Relaxed structures: SiGe

In SiGe, every Si atom was replaced by C or Sn. Each began in the structure of SiGe, and the atoms and the lattice relaxed within its symmetry.

SiGe (I212121), relaxed in r2SCAN (our DFT code):
{"group": "I2_12_12_1", "cell": {"a": 5.549, "b": 5.549, "c": 11.098}, "sites": [["Ge", "4b", 0.25, 0.4924, 0.5], ["Ge", "4c", 0, 0.25, 0.8723], ["Si", "4a", 0.2429, 0, 0.25], ["Si", "4c", 0, 0.25, 0.3724]]}

SiGe (I212121), relaxed in HSE06 (our DFT code):
{"group": "I2_12_12_1", "cell": {"a": 5.554, "b": 5.554, "c": 11.106}, "sites": [["Ge", "4b", 0.25, 0.4922, 0.5], ["Ge", "4c", 0, 0.25, 0.8722], ["Si", "4a", 0.2426, 0, 0.25], ["Si", "4c", 0, 0.25, 0.3723]]}

SiGe (I212121), relaxed in LDA (CP2K):
{"group": "I2_12_12_1", "cell": {"a": 5.483, "b": 5.484, "c": 10.964}, "sites": [["Ge", "4b", 0.25, 0.4933, 0.5], ["Ge", "4c", 0, 0.25, 0.8726], ["Si", "4a", 0.2435, 0, 0.25], ["Si", "4c", 0, 0.25, 0.3726]]}

CGe (I212121), unstable to distortion according to a learned potential, relaxed in r2SCAN (our DFT code):
{"group": "I2_12_12_1", "cell": {"a": 4.47, "b": 4.712, "c": 9.236}, "sites": [["C", "4b", 0.25, 0.0868, 0.5], ["C", "4c", 0, 0.25, 0.4086], ["Ge", "4a", 0.1706, 0.5, 0.25], ["Ge", "4c", 0, 0.25, 0.8957]]}

CGe (I212121), unstable to distortion according to a learned potential, relaxed in PBEsol (our DFT code):
{"group": "I2_12_12_1", "cell": {"a": 4.408, "b": 4.751, "c": 9.224}, "sites": [["C", "4b", 0.25, 0.0957, 0.5], ["C", "4c", 0, 0.25, 0.412], ["Ge", "4a", 0.1634, 0.5, 0.25], ["Ge", "4c", 0, 0.25, 0.8985]]}

CGe (I212121), unstable to distortion according to a learned potential, relaxed in HSE06 (our DFT code):
{"group": "I2_12_12_1", "cell": {"a": 4.459, "b": 4.69, "c": 9.202}, "sites": [["C", "4b", 0.25, 0.0857, 0.5], ["C", "4c", 0, 0.25, 0.4084], ["Ge", "4a", 0.1695, 0.5, 0.25], ["Ge", "4c", 0, 0.25, 0.8963]]}

SnGe (I212121), relaxed in r2SCAN (our DFT code):
{"group": "I2_12_12_1", "cell": {"a": 6.126, "b": 6.131, "c": 12.253}, "sites": [["Ge", "4b", 0.25, 0.4764, 0], ["Ge", "4c", 0, 0.25, 0.8841], ["Sn", "4a", 0.2255, 0, 0.75], ["Sn", "4c", 0, 0.25, 0.3828]]}

SnGe (I212121), relaxed in HSE06 (our DFT code):
{"group": "I2_12_12_1", "cell": {"a": 6.124, "b": 6.128, "c": 12.247}, "sites": [["Ge", "4b", 0.25, 0.4771, 0], ["Ge", "4c", 0, 0.25, 0.8838], ["Sn", "4a", 0.2261, 0, 0.75], ["Sn", "4c", 0, 0.25, 0.3826]]}

SnGe (I212121), relaxed in LDA (CP2K):
{"group": "I2_12_12_1", "cell": {"a": 6.012, "b": 6.017, "c": 12.015}, "sites": [["Ge", "4b", 0.25, 0.4773, 0], ["Ge", "4c", 0, 0.25, 0.8836], ["Sn", "4a", 0.2271, 0, 0.75], ["Sn", "4c", 0, 0.25, 0.3821]]}
